Relaxed structures: Cr2O3

Biaxial strain was applied to Cr2O3 in the (11-20) plane. Positive strain is tensile. The atoms and the rest of the lattice relaxed, so that the only stress is the imposed one.

Cr2O3 (R-3c), -0.5% biaxial strain in the (11-20) plane, spin-polarized, relaxed in PBEsol (VASP):
{"group": "C2/c", "cell": {"a": 8.354, "b": 4.873, "c": 5.34, "beta": 121.43}, "sites": [["Cr", "8f", 0.0941, 0.2501, 0.5318], ["O", "4e", 0, 0.064, 0.75], ["O", "8f", 0.1576, 0.4083, 0.2492]]}

Cr2O3 (R-3c), +0.5% biaxial strain in the (11-20) plane, spin-polarized, relaxed in PBEsol (VASP):
{"group": "C2/c", "cell": {"a": 8.438, "b": 4.821, "c": 5.393, "beta": 121.43}, "sites": [["Cr", "8f", 0.0937, 0.2498, 0.0314], ["O", "4e", 0, 0.0662, 0.25], ["O", "8f", 0.1575, 0.4067, 0.7506]]}

Cr2O3 (R-3c), +1% biaxial strain in the (11-20) plane, spin-polarized, relaxed in PBEsol (VASP):
{"group": "C2/c", "cell": {"a": 8.48, "b": 4.796, "c": 5.42, "beta": 121.43}, "sites": [["Cr", "8f", 0.0935, 0.2497, 0.5312], ["O", "4e", 0, 0.0673, 0.75], ["O", "8f", 0.1574, 0.4059, 0.2513]]}

Cr2O3 (R-3c), +1% biaxial strain in the (11-20) plane, other dimensions held, spin-polarized, relaxed in PBEsol (VASP):
{"group": "C2/c", "cell": {"a": 8.48, "b": 4.847, "c": 5.42, "beta": 121.43}, "sites": [["Cr", "8f", 0.094, 0.2498, 0.5322], ["O", "4e", 0, 0.0648, 0.75], ["O", "8f", 0.1568, 0.4061, 0.2506]]}
